Trigonal In5PBiSb3 from first principles

This crystal was derived from In5PAsSb3 (R3m; itself made from InSb by substitution) by replacing As by Bi.

How was it computed?
Structure relaxed by PBEsol in the program VASP. Relaxed separately: the machine-learned potential PET-MAD-S 1.6.

Computing times, on virtual CPUs of a shared server
Method | k-points | One run
PBEsol (VASP) | 7×7×7 | 3.2 min on 12 CPUs
PET-MAD-S 1.6 | n/a | under 1 s on 1 CPU
One run is the wall time to compute the 10-atom cell from scratch, at fixed geometry with those k-points, plus any analysis of its bands, orbitals and charges, which differs between methods.

The formation energy's elemental references include orthorhombic P.

What does the calculation predict?
Property | Method and value
Formation energy (eV/atom) | PBEsol gives −0.033, PET-MAD-S 1.6 gives −0.193
Volume per atom (Å³) | PBEsol gives 33.31, PET-MAD-S 1.6 gives 33.63
Bulk modulus (GPa) | PET-MAD-S 1.6 gives 44

It has no band gap in PBEsol. mBJ in the program VASP has no result, as it failed a test of convergence.

What is known of its stability?
At 0 K, PET-MAD-S 1.6 finds no imaginary vibration in a supercell of 40 atoms.

Where are the atoms?
The crystal is trigonal (R3m). Its primitive cell in JSON:
{"lattice_angstrom": [[2.2734, 3.9376, 0.0], [-2.2734, 3.9376, 0.0], [0.0, -2.625, 18.6046]], "species": ["P", "Bi", "In", "In", "In", "In", "In", "Sb", "Sb", "Sb"], "fractional": [[0.7492, 0.7492, 0.2477], [0.5495, 0.5495, 0.6486], [0.0027, 0.0027, 0.0082], [0.6014, 0.6014, 0.804], [0.1963, 0.1963, 0.589], [0.795, 0.795, 0.385], [0.4042, 0.4042, 0.2126], [0.9522, 0.9522, 0.8565], [0.1461, 0.1461, 0.4382], [0.3534, 0.3534, 0.0602]]}